Relaxed structures: PbTiO3

In PbTiO3, one Pb atom in 8 (site 2 of 2) was replaced by Ge, Sn or Sb. All runs used one cell of 40 atoms, in which the atoms and the lattice relaxed.

PbTiO3 (C2/c), relaxed in PBEsol:
{"group": "C2/c", "cell": {"a": 11.349, "b": 10.317, "c": 6.037, "beta": 105.97}, "sites": [["O", "8f", 0.1143, 0.1958, 0.1511], ["O", "8f", 0.1143, 0.3007, 0.651], ["O", "8f", 0.2476, 0.4985, 0.0025], ["Pb", "4e", 0, 0.1444, 0.75], ["Pb", "4e", 0, 0.3523, 0.25], ["Ti", "8f", 0.2488, 0.398, 0.7513]]}

Ge substituting for Pb (site 2 of 2) in PbTiO3 (C2/c), 1 in 8, relaxed in PBEsol:
{"group": "C2", "cell": {"a": 14.045, "b": 10.287, "c": 11.273, "beta": 124.71}, "sites": [["Ge", "2a", 0, 0.0514, 0], ["O", "4c", 0.0406, 0.1776, 0.1457], ["O", "4c", 0.049, 0.1764, 0.6673], ["O", "4c", 0.0501, 0.6788, 0.1646], ["O", "4c", 0.0509, 0.6689, 0.6656], ["O", "4c", 0.1221, 0.3725, 0.3646], ["O", "4c", 0.1265, 0.8684, 0.3864], ["O", "4c", 0.1271, 0.8751, 0.8635], ["O", "4c", 0.1304, 0.3776, 0.8743], ["O", "4c", 0.1877, 0.0758, 0.0755], ["O", "4c", 0.1989, 0.5789, 0.0817], ["O", "4c", 0.2015, 0.074, 0.5886], ["O", "4c", 0.2018, 0.5642, 0.5875], ["Pb", "2a", 0, 0.5227, 0], ["Pb", "2b", 0, 0.0211, 0.5], ["Pb", "2b", 0, 0.512, 0.5], ["Pb", "4c", 0.2476, 0.7258, 0.7482], ["Pb", "4c", 0.2477, 0.7341, 0.2481], ["Ti", "4c", 0.0001, 0.7714, 0.7472], ["Ti", "4c", 0.0051, 0.2723, 0.7592], ["Ti", "4c", 0.2451, 0.981, 0.9963], ["Ti", "4c", 0.2484, 0.4735, 0.4941]]}

Sn substituting for Pb (site 2 of 2) in PbTiO3 (C2/c), 1 in 8, relaxed in PBEsol:
{"group": "C2", "cell": {"a": 14.086, "b": 10.293, "c": 11.32, "beta": 124.73}, "sites": [["O", "4c", 0.0451, 0.1781, 0.1559], ["O", "4c", 0.0496, 0.6753, 0.1652], ["O", "4c", 0.0497, 0.1765, 0.6653], ["O", "4c", 0.0503, 0.6748, 0.6646], ["O", "4c", 0.1237, 0.8733, 0.3772], ["O", "4c", 0.1253, 0.3791, 0.8707], ["O", "4c", 0.1257, 0.372, 0.3738], ["O", "4c", 0.1295, 0.8727, 0.8725], ["O", "4c", 0.1927, 0.0757, 0.0791], ["O", "4c", 0.1993, 0.575, 0.0842], ["O", "4c", 0.201, 0.0727, 0.5869], ["O", "4c", 0.2015, 0.5693, 0.5878], ["Pb", "2a", 0, 0.5199, 0], ["Pb", "2b", 0, 0.0204, 0.5], ["Pb", "2b", 0, 0.5179, 0.5], ["Pb", "4c", 0.2479, 0.731, 0.2491], ["Pb", "4c", 0.2488, 0.729, 0.7492], ["Sn", "2a", 0, 0.033, 0], ["Ti", "4c", 0.0014, 0.7723, 0.751], ["Ti", "4c", 0.0015, 0.2729, 0.7521], ["Ti", "4c", 0.2491, 0.9793, 0.9998], ["Ti", "4c", 0.2497, 0.9754, 0.5007]]}

Sb substituting for Pb (site 2 of 2) in PbTiO3 (C2/c), 1 in 8, relaxed in PBEsol:
{"group": "C2", "cell": {"a": 14.054, "b": 10.368, "c": 11.293, "beta": 124.99}, "sites": [["O", "4c", 0.0422, 0.4261, 0.6505], ["O", "4c", 0.0489, 0.427, 0.1646], ["O", "4c", 0.0498, 0.9285, 0.6629], ["O", "4c", 0.0527, 0.92, 0.1671], ["O", "4c", 0.1222, 0.623, 0.8682], ["O", "4c", 0.1252, 0.1264, 0.3681], ["O", "4c", 0.1259, 0.1194, 0.8827], ["O", "4c", 0.1308, 0.6278, 0.3718], ["O", "4c", 0.1824, 0.3255, 0.576], ["O", "4c", 0.2001, 0.8273, 0.5809], ["O", "4c", 0.2016, 0.8179, 0.0874], ["O", "4c", 0.2017, 0.3211, 0.0898], ["Pb", "2a", 0, 0.2698, 0], ["Pb", "2a", 0, 0.7636, 0], ["Pb", "2b", 0, 0.7725, 0.5], ["Pb", "4c", 0.244, 0.9792, 0.2429], ["Pb", "4c", 0.2484, 0.9811, 0.7494], ["Sb", "2b", 0, 0.2943, 0.5], ["Ti", "4c", 0.0001, 0.0204, 0.2484], ["Ti", "4c", 0.0051, 0.5235, 0.255], ["Ti", "4c", 0.2453, 0.231, 0.4986], ["Ti", "4c", 0.2489, 0.7247, 0.9962]]}
